Relaxed structures: SrAuCuSi2

In SrAuCuSi2, a fraction x of the Au atoms was replaced by Ag. Every composition used one cell of 10 atoms with 2 of these sites, and the atoms and the lattice relaxed.

SrAuCuSi2 (F222), relaxed in PBEsol (our DFT code):
{"group": "F222", "cell": {"a": 5.992, "b": 6.008, "c": 10.066}, "sites": [["Au", "4c", 0.25, 0.25, 0.25], ["Cu", "4d", 0.25, 0.25, 0.75], ["Si", "8g", 0, 0, 0.3808], ["Sr", "4a", 0, 0, 0]]}

SrAuCuSi2 (F222), relaxed in vdW-DF3-opt2 (Quantum ESPRESSO):
{"group": "F222", "cell": {"a": 6.051, "b": 6.062, "c": 10.091}, "sites": [["Au", "4c", 0.25, 0.25, 0.25], ["Cu", "4d", 0.25, 0.25, 0.75], ["Si", "8g", 0, 0, 0.3811], ["Sr", "4a", 0, 0, 0]]}

SrAuCuSi2 (F222), relaxed in vdW-DF-cx (VASP):
{"group": "F222", "cell": {"a": 6.02, "b": 6.037, "c": 10.093}, "sites": [["Au", "4c", 0.25, 0.25, 0.25], ["Cu", "4d", 0.25, 0.25, 0.75], ["Si", "8g", 0, 0, 0.3813], ["Sr", "4a", 0, 0, 0]]}

SrAuCuSi2 (F222), relaxed in r2SCAN (our DFT code):
{"group": "F222", "cell": {"a": 6.053, "b": 6.065, "c": 10.115}, "sites": [["Au", "4c", 0.25, 0.25, 0.25], ["Cu", "4d", 0.25, 0.25, 0.75], ["Si", "8g", 0, 0, 0.3811], ["Sr", "4a", 0, 0, 0]]}

SrAuCuSi2 (F222), relaxed in HSE06 (our DFT code):
{"group": "F222", "cell": {"a": 6.065, "b": 6.076, "c": 10.138}, "sites": [["Au", "4c", 0.25, 0.25, 0.25], ["Cu", "4d", 0.25, 0.25, 0.75], ["Si", "8g", 0, 0, 0.3824], ["Sr", "4a", 0, 0, 0]]}

SrAuCuSi2 (F222), relaxed in HSE12s (our DFT code):
{"group": "F222", "cell": {"a": 6.074, "b": 6.082, "c": 10.142}, "sites": [["Au", "4c", 0.25, 0.25, 0.25], ["Cu", "4d", 0.25, 0.25, 0.75], ["Si", "8g", 0, 0, 0.383], ["Sr", "4a", 0, 0, 0]]}

Sr2AgAuCu2Si4 (C222), relaxed in vdW-DF3-opt2 (Quantum ESPRESSO):
{"group": "C222", "cell": {"a": 6.051, "b": 10.123, "c": 6.065}, "sites": [["Ag", "2b", 0, 0.5, 0], ["Au", "2d", 0, 0, 0.5], ["Cu", "2a", 0, 0, 0], ["Cu", "2c", 0, 0.5, 0.5], ["Si", "8l", 0.2492, 0.1319, 0.2528], ["Sr", "4k", 0.25, 0.25, 0.7509]]}

Sr2AgAuCu2Si4 (C222), relaxed in vdW-DF-cx (VASP):
{"group": "C222", "cell": {"a": 6.023, "b": 10.118, "c": 6.04}, "sites": [["Ag", "2b", 0, 0.5, 0], ["Au", "2d", 0, 0, 0.5], ["Cu", "2a", 0, 0, 0], ["Cu", "2c", 0, 0.5, 0.5], ["Si", "8l", 0.2492, 0.132, 0.2528], ["Sr", "4k", 0.25, 0.25, 0.751]]}

Sr2AgAuCu2Si4 (C222), relaxed in HSE06 (our DFT code):
{"group": "C222", "cell": {"a": 6.075, "b": 10.18, "c": 6.091}, "sites": [["Ag", "2b", 0, 0.5, 0], ["Au", "2d", 0, 0, 0.5], ["Cu", "2a", 0, 0, 0], ["Cu", "2c", 0, 0.5, 0.5], ["Si", "8l", 0.2483, 0.1336, 0.2549], ["Sr", "4k", 0.25, 0.25, 0.7516]]}

Sr2AgAuCu2Si4 (C222), relaxed in HSE12s (our DFT code):
{"group": "C222", "cell": {"a": 6.087, "b": 10.188, "c": 6.103}, "sites": [["Ag", "2b", 0, 0.5, 0], ["Au", "2d", 0, 0, 0.5], ["Cu", "2a", 0, 0, 0], ["Cu", "2c", 0, 0.5, 0.5], ["Si", "8l", 0.248, 0.1343, 0.2555], ["Sr", "4k", 0.25, 0.25, 0.7519]]}

SrAgCuSi2 (F222), relaxed in PBEsol (our DFT code):
{"group": "F222", "cell": {"a": 5.995, "b": 6.011, "c": 10.116}, "sites": [["Ag", "4c", 0.25, 0.25, 0.25], ["Cu", "4d", 0.25, 0.25, 0.75], ["Si", "8g", 0, 0, 0.3824], ["Sr", "4a", 0, 0, 0]]}

SrAgCuSi2 (F222), relaxed in vdW-DF-cx (VASP):
{"group": "F222", "cell": {"a": 6.023, "b": 6.04, "c": 10.151}, "sites": [["Ag", "4c", 0.25, 0.25, 0.25], ["Cu", "4d", 0.25, 0.25, 0.75], ["Si", "8g", 0, 0, 0.3829], ["Sr", "4a", 0, 0, 0]]}

SrAgCuSi2 (F222), relaxed in r2SCAN (our DFT code):
{"group": "F222", "cell": {"a": 6.063, "b": 6.078, "c": 10.186}, "sites": [["Ag", "4c", 0.25, 0.25, 0.25], ["Cu", "4d", 0.25, 0.25, 0.75], ["Si", "8g", 0, 0, 0.3833], ["Sr", "4a", 0, 0, 0]]}

SrAgCuSi2 (F222), relaxed in HSE06 (our DFT code):
{"group": "F222", "cell": {"a": 6.08, "b": 6.097, "c": 10.235}, "sites": [["Ag", "4c", 0.25, 0.25, 0.25], ["Cu", "4d", 0.25, 0.25, 0.75], ["Si", "8g", 0, 0, 0.3851], ["Sr", "4a", 0, 0, 0]]}

SrAgCuSi2 (F222), relaxed in HSE12s (our DFT code):
{"group": "F222", "cell": {"a": 6.095, "b": 6.112, "c": 10.256}, "sites": [["Ag", "4c", 0.25, 0.25, 0.25], ["Cu", "4d", 0.25, 0.25, 0.75], ["Si", "8g", 0, 0, 0.386], ["Sr", "4a", 0, 0, 0]]}
